Relaxed structures: GaInN2

In GaInN2, one In atom in 7 was replaced by Mg or Si. All runs used one cell of 28 atoms, in which the atoms and the lattice relaxed.

Mg substituting for In in GaInN2 (R-3m), 1 in 7, relaxed in PBE (Quantum ESPRESSO):
{"group": "R-3", "cell": {"a": 8.356, "c": 15.518}, "sites": [["Ga", "3b", 0, 0, 0.5], ["Ga", "18f", 0.0433, 0.8077, 0.1664], ["In", "18f", 0.0504, 0.8088, 0.6663], ["Mg", "3a", 0, 0, 0], ["N", "6c", 0, 0, 0.2431], ["N", "18f", 0.0474, 0.8097, 0.909], ["N", "18f", 0.0496, 0.8116, 0.4241]]}

Si substituting for In in GaInN2 (R-3m), 1 in 7, relaxed in PBE (Quantum ESPRESSO):
{"group": "R-3", "cell": {"a": 8.429, "c": 15.538}, "sites": [["Ga", "3b", 0, 0, 0.5], ["Ga", "18f", 0.0707, 0.8368, 0.1582], ["In", "18f", 0.0474, 0.8064, 0.6682], ["N", "6c", 0, 0, 0.2417], ["N", "18f", 0.0484, 0.8408, 0.9235], ["N", "18f", 0.052, 0.8099, 0.4268], ["Si", "3a", 0, 0, 0]]}
